Ba2PbGeF12 (C2/m)

The starting structure is that of BaGeF6 (R-3m), with half of the Ge replaced by Pb in one ordered arrangement.

We optimised the atoms and lattice with plane-wave PBEsol in VASP, keeping the symmetry. We then ran the hybrid HSE06@PBE (GPAW) and SCAN (VASP) on the result. For comparison we relaxed it with the machine-learned potential PET-MAD-S 1.6.

Computing times, on virtual CPUs of a shared server
Method | k-points | One run
PBEsol (VASP) | 6×6×3 | not given
SCAN (VASP) | 6×6×3 | not given
HSE06@PBE (GPAW) | 3×3×2 | 3.4 min on 4 CPUs
PET-MAD-S 1.6 | n/a | under 1 s on 1 CPU
One run is the wall time to compute the 16-atom cell from scratch, at fixed geometry with those k-points, plus any analysis of its bands, orbitals and charges, which differs between methods.

Spin-orbit coupling is left out of the properties listed below, though the crystal holds Pb.

The crystal is monoclinic, C2/m (No. 12), with a = 6.522 Å, b = 7.461 Å, c = 9.969 Å, β = 102.0°. Its sites are F 8j (0.091, 0.169, 0.629), 8j (0.123, 0.184, 0.154), 4i (0.264, 0, 0.464), 4i (0.700, 0, 0.036); Ge 2c (0, 0, 1/2); Ba 4i (0.506, 0, 0.262); Pb 2a (0, 0, 0). Ge has 6 F at 1.81 to 1.83 Å; Pb has 6 F at 2.06 to 2.09 Å.

Property | Method and value
Band gap (eV) | PBEsol gives 3.27, HSE06@PBE gives 5.54, SCAN gives 3.87
Formation energy (eV/atom) | PBEsol gives −2.910, PET-MAD-S 1.6 gives −3.187
Volume per atom (Å³) | PBEsol gives 14.83, PET-MAD-S 1.6 gives 14.87
Harmonic-mean electron mass (m_e) | PBEsol gives 1.226, SCAN gives 1.348
Harmonic-mean hole mass (m_e) | PBEsol gives 3.28, SCAN gives 3.28

In PBEsol the gap is direct; the valence edge is mainly F p; the conduction edge is mainly F p and Pb s.

At 0 K, PET-MAD-S 1.6 finds it unstable, with imaginary vibration at the zone centre (down to 64i cm⁻¹).